Relaxed structures: YbGeP2

Hydrostatic pressure was applied to YbGeP2. The atoms and the lattice relaxed at each pressure.

YbGeP2 (P3m1), at 1 GPa, relaxed in PBEsol (VASP):
{"group": "P3m1", "cell": {"a": 4.347, "c": 5.568}, "sites": [["Ge", "1a", 0, 0, 0.049], ["P", "1a", 0, 0, 0.4699], ["P", "1b", "1/3", "2/3", 0.8705], ["Yb", "1b", "1/3", "2/3", 0.3605]]}

YbGeP2 (P3m1), at 2 GPa, relaxed in PBEsol (VASP):
{"group": "P3m1", "cell": {"a": 4.296, "c": 5.502}, "sites": [["Ge", "1a", 0, 0, 0.0485], ["P", "1a", 0, 0, 0.4811], ["P", "1b", "1/3", "2/3", 0.8648], ["Yb", "1b", "1/3", "2/3", 0.3556]]}

YbGeP2 (P3m1), at 4 GPa, relaxed in PBEsol (VASP):
{"group": "P3m1", "cell": {"a": 3.939, "c": 5.726}, "sites": [["Ge", "1a", 0, 0, 0.0103], ["P", "1a", 0, 0, 0.594], ["P", "1b", "1/3", "2/3", 0.8228], ["Yb", "1b", "1/3", "2/3", 0.3229]]}
